Computed properties of Ga4Al2P3N3 (C222)

Ga4Al2P3N3 was derived from Ga2AlAs3 (I-4m2; itself made from GaAs by substitution) by replacing As by N, then replacing 50% of the N by P in an ordered pattern.

Structure relaxed by r2SCAN in our DFT code. Also run on that structure: the hybrid PBE0 (VASP). Relaxed separately: PBEsol (our DFT code).

Computing times, on virtual CPUs of a shared Intel Xeon (Granite Rapids) server
Method | k-points | One run
r2SCAN (our DFT code) | 6×6×6 | 4.3 min on 1 CPU
PBEsol (our DFT code) | 6×6×6 | 2 min on 1 CPU
mBJ (VASP) | 6×6×6 | not given
PBE0 (VASP) | 3×3×3 | not given
One run is the wall time to compute the 12-atom cell from scratch, at fixed geometry with those k-points, plus any analysis of its bands, orbitals and charges, which differs between methods.

The PBE0 k-mesh misses a band edge, which was reached by a step of 0.33 eV along the r2SCAN bands. The formation energy's elemental references include orthorhombic P.

Property | r2SCAN | PBE0 | PBEsol
Band gap (eV) | 1.41 | 2.57 | 0.91
Formation energy (eV/atom) | −0.591 | n/a | −0.501
Volume per atom (Å³) | 15.10 | n/a | 15.03
Mean static permittivity | 11.9 | n/a | n/a
Bulk modulus (GPa) | n/a | n/a | 123

In r2SCAN the gap is indirect; the valence edge is mainly P p.

At 0 K, r2SCAN finds no imaginary vibration at the zone centre. Its r2SCAN energy of mixing from Ga2AlN3 and Ga2AlP3 in the I-4m2 structure is +192 meV/atom.

data_Ga4Al2P3N3
_symmetry_space_group_name_H-M 'C222'
_symmetry_Int_Tables_number 21
_cell_length_a 4.972
_cell_length_b 14.645
_cell_length_c 4.976
_cell_angle_alpha 90
_cell_angle_beta 90
_cell_angle_gamma 90
loop_
_atom_site_label
_atom_site_fract_x
_atom_site_fract_y
_atom_site_fract_z
Al1 0.25 0.25 0.6752
Ga1 0.2022 0.0848 0.2376
N1 0 0.1678 0.5
P1 0 0.3266 0
P2 0 0.5 0.5
N2 0 0 0